Relaxed structures: Sc4InAlN6

In Sc4InAlN6, every In atom was replaced by Ga or Y. Each began in the structure of Sc4InAlN6, and the atoms and the lattice relaxed within its symmetry.

Sc4InAlN6 (Amm2), relaxed in PBEsol (our DFT code):
{"group": "Amm2", "cell": {"a": 4.468, "b": 4.455, "c": 13.263}, "sites": [["Al", "2a", 0, 0, 0.0009], ["In", "2a", 0, 0, 0.3333], ["N", "2a", 0, 0, 0.1534], ["N", "2a", 0, 0, 0.5043], ["N", "2a", 0, 0, 0.8445], ["N", "2b", 0.5, 0, 0.3325], ["N", "2b", 0.5, 0, 0.6685], ["N", "2b", 0.5, 0, 0.9994], ["Sc", "2a", 0, 0, 0.664], ["Sc", "2b", 0.5, 0, 0.164], ["Sc", "2b", 0.5, 0, 0.4994], ["Sc", "2b", 0.5, 0, 0.8358]]}

Sc4InAlN6 (Amm2), relaxed in r2SCAN (our DFT code):
{"group": "Amm2", "cell": {"a": 4.489, "b": 4.479, "c": 13.323}, "sites": [["Al", "2a", 0, 0, 0.0009], ["In", "2a", 0, 0, 0.3337], ["N", "2a", 0, 0, 0.1532], ["N", "2a", 0, 0, 0.5039], ["N", "2a", 0, 0, 0.8454], ["N", "2b", 0.5, 0, 0.3324], ["N", "2b", 0.5, 0, 0.6683], ["N", "2b", 0.5, 0, 0.9995], ["Sc", "2a", 0, 0, 0.6633], ["Sc", "2b", 0.5, 0, 0.1638], ["Sc", "2b", 0.5, 0, 0.4994], ["Sc", "2b", 0.5, 0, 0.8361]]}

Sc4InAlN6 (Amm2), relaxed in TM (VASP):
{"group": "Amm2", "cell": {"a": 4.499, "b": 4.488, "c": 13.348}, "sites": [["Al", "2a", 0, 0, 0.0006], ["In", "2a", 0, 0, 0.3336], ["N", "2a", 0, 0, 0.1528], ["N", "2a", 0, 0, 0.5038], ["N", "2a", 0, 0, 0.8453], ["N", "2b", 0.5, 0, 0.3323], ["N", "2b", 0.5, 0, 0.6685], ["N", "2b", 0.5, 0, 0.9995], ["Sc", "2a", 0, 0, 0.6641], ["Sc", "2b", 0.5, 0, 0.164], ["Sc", "2b", 0.5, 0, 0.4994], ["Sc", "2b", 0.5, 0, 0.8361]]}

Sc4GaAlN6 (Amm2), relaxed in PBEsol (our DFT code):
{"group": "Amm2", "cell": {"a": 4.402, "b": 4.385, "c": 13.075}, "sites": [["Al", "2a", 0, 0, 0.9992], ["Ga", "2a", 0, 0, 0.3379], ["N", "2a", 0, 0, 0.1581], ["N", "2a", 0, 0, 0.4962], ["N", "2a", 0, 0, 0.8416], ["N", "2b", 0.5, 0, 0.3328], ["N", "2b", 0.5, 0, 0.6676], ["N", "2b", 0.5, 0, 0.9996], ["Sc", "2a", 0, 0, 0.6671], ["Sc", "2b", 0.5, 0, 0.1661], ["Sc", "2b", 0.5, 0, 0.4984], ["Sc", "2b", 0.5, 0, 0.8356]]}

Sc4GaAlN6 (Amm2), relaxed in r2SCAN (our DFT code):
{"group": "Amm2", "cell": {"a": 4.42, "b": 4.406, "c": 13.148}, "sites": [["Al", "2a", 0, 0, 0.9993], ["Ga", "2a", 0, 0, 0.3396], ["N", "2a", 0, 0, 0.1567], ["N", "2a", 0, 0, 0.4956], ["N", "2a", 0, 0, 0.8423], ["N", "2b", 0.5, 0, 0.3327], ["N", "2b", 0.5, 0, 0.6675], ["N", "2b", 0.5, 0, 0.9995], ["Sc", "2a", 0, 0, 0.667], ["Sc", "2b", 0.5, 0, 0.1659], ["Sc", "2b", 0.5, 0, 0.4984], ["Sc", "2b", 0.5, 0, 0.8358]]}

Sc4GaAlN6 (Amm2), relaxed in TM (VASP):
{"group": "Amm2", "cell": {"a": 4.435, "b": 4.417, "c": 13.162}, "sites": [["Al", "2a", 0, 0, 0.999], ["Ga", "2a", 0, 0, 0.3378], ["N", "2a", 0, 0, 0.157], ["N", "2a", 0, 0, 0.4957], ["N", "2a", 0, 0, 0.8425], ["N", "2b", 0.5, 0, 0.3326], ["N", "2b", 0.5, 0, 0.6677], ["N", "2b", 0.5, 0, 0.9997], ["Sc", "2a", 0, 0, 0.6674], ["Sc", "2b", 0.5, 0, 0.1662], ["Sc", "2b", 0.5, 0, 0.4985], ["Sc", "2b", 0.5, 0, 0.836]]}

Sc4YAlN6 (Amm2), relaxed in PBEsol (our DFT code):
{"group": "Amm2", "cell": {"a": 4.525, "b": 4.52, "c": 13.328}, "sites": [["Al", "2a", 0, 0, 0.0011], ["N", "2a", 0, 0, 0.1541], ["N", "2a", 0, 0, 0.5057], ["N", "2a", 0, 0, 0.8451], ["N", "2b", 0.5, 0, 0.0002], ["N", "2b", 0.5, 0, 0.3338], ["N", "2b", 0.5, 0, 0.667], ["Sc", "2a", 0, 0, 0.6616], ["Sc", "2b", 0.5, 0, 0.1613], ["Sc", "2b", 0.5, 0, 0.5012], ["Sc", "2b", 0.5, 0, 0.8364], ["Y", "2a", 0, 0, 0.3326]]}

Sc4YAlN6 (Amm2), relaxed in r2SCAN (our DFT code):
{"group": "Amm2", "cell": {"a": 4.556, "b": 4.55, "c": 13.395}, "sites": [["Al", "2a", 0, 0, 0.0011], ["N", "2a", 0, 0, 0.153], ["N", "2a", 0, 0, 0.5057], ["N", "2a", 0, 0, 0.8468], ["N", "2b", 0.5, 0, 0.0003], ["N", "2b", 0.5, 0, 0.3336], ["N", "2b", 0.5, 0, 0.6671], ["Sc", "2a", 0, 0, 0.6607], ["Sc", "2b", 0.5, 0, 0.161], ["Sc", "2b", 0.5, 0, 0.5012], ["Sc", "2b", 0.5, 0, 0.837], ["Y", "2a", 0, 0, 0.3327]]}

Sc4YAlN6 (Amm2), relaxed in TM (VASP):
{"group": "Amm2", "cell": {"a": 4.557, "b": 4.552, "c": 13.413}, "sites": [["Al", "2a", 0, 0, 0.001], ["N", "2a", 0, 0, 0.1534], ["N", "2a", 0, 0, 0.5054], ["N", "2a", 0, 0, 0.8457], ["N", "2b", 0.5, 0, 0.0001], ["N", "2b", 0.5, 0, 0.3332], ["N", "2b", 0.5, 0, 0.6672], ["Sc", "2a", 0, 0, 0.6618], ["Sc", "2b", 0.5, 0, 0.1615], ["Sc", "2b", 0.5, 0, 0.5013], ["Sc", "2b", 0.5, 0, 0.8365], ["Y", "2a", 0, 0, 0.3329]]}

Sc4GaAlN6 (Amm2), held on the lattice of Sc4InAlN6, relaxed in HSE06 (our DFT code):
{"group": "Amm2", "cell": {"a": 4.477, "b": 4.469, "c": 13.294}, "sites": [["Al", "2a", 0, 0, 0.9994], ["Ga", "2a", 0, 0, 0.3419], ["N", "2a", 0, 0, 0.1555], ["N", "2a", 0, 0, 0.4955], ["N", "2a", 0, 0, 0.8423], ["N", "2b", 0.5, 0, 0.3329], ["N", "2b", 0.5, 0, 0.6672], ["N", "2b", 0.5, 0, 0.9991], ["Sc", "2a", 0, 0, 0.6665], ["Sc", "2b", 0.5, 0, 0.1655], ["Sc", "2b", 0.5, 0, 0.4982], ["Sc", "2b", 0.5, 0, 0.836]]}

Sc4GaAlN6 (Amm2), held on the lattice of Sc4InAlN6, relaxed in PBEsol (our DFT code):
{"group": "Amm2", "cell": {"a": 4.468, "b": 4.455, "c": 13.263}, "sites": [["Al", "2a", 0, 0, 0.9994], ["Ga", "2a", 0, 0, 0.3404], ["N", "2a", 0, 0, 0.156], ["N", "2a", 0, 0, 0.496], ["N", "2a", 0, 0, 0.8418], ["N", "2b", 0.5, 0, 0.3329], ["N", "2b", 0.5, 0, 0.6675], ["N", "2b", 0.5, 0, 0.9992], ["Sc", "2a", 0, 0, 0.6669], ["Sc", "2b", 0.5, 0, 0.1658], ["Sc", "2b", 0.5, 0, 0.4984], ["Sc", "2b", 0.5, 0, 0.8358]]}

Sc4GaAlN6 (Amm2), held on the lattice of Sc4InAlN6, relaxed in r2SCAN (our DFT code):
{"group": "Amm2", "cell": {"a": 4.489, "b": 4.479, "c": 13.323}, "sites": [["Al", "2a", 0, 0, 0.9995], ["Ga", "2a", 0, 0, 0.3423], ["N", "2a", 0, 0, 0.1543], ["N", "2a", 0, 0, 0.4954], ["N", "2a", 0, 0, 0.8426], ["N", "2b", 0.5, 0, 0.3329], ["N", "2b", 0.5, 0, 0.6673], ["N", "2b", 0.5, 0, 0.9991], ["Sc", "2a", 0, 0, 0.6667], ["Sc", "2b", 0.5, 0, 0.1655], ["Sc", "2b", 0.5, 0, 0.4983], ["Sc", "2b", 0.5, 0, 0.836]]}

Sc4GaAlN6 (Amm2), held on the lattice of Sc4InAlN6, relaxed in TM (VASP):
{"group": "Amm2", "cell": {"a": 4.499, "b": 4.488, "c": 13.349}, "sites": [["Al", "2a", 0, 0, 0.9992], ["Ga", "2a", 0, 0, 0.3414], ["N", "2a", 0, 0, 0.1544], ["N", "2a", 0, 0, 0.4957], ["N", "2a", 0, 0, 0.8427], ["N", "2b", 0.5, 0, 0.3327], ["N", "2b", 0.5, 0, 0.6675], ["N", "2b", 0.5, 0, 0.9992], ["Sc", "2a", 0, 0, 0.6671], ["Sc", "2b", 0.5, 0, 0.1656], ["Sc", "2b", 0.5, 0, 0.4985], ["Sc", "2b", 0.5, 0, 0.836]]}
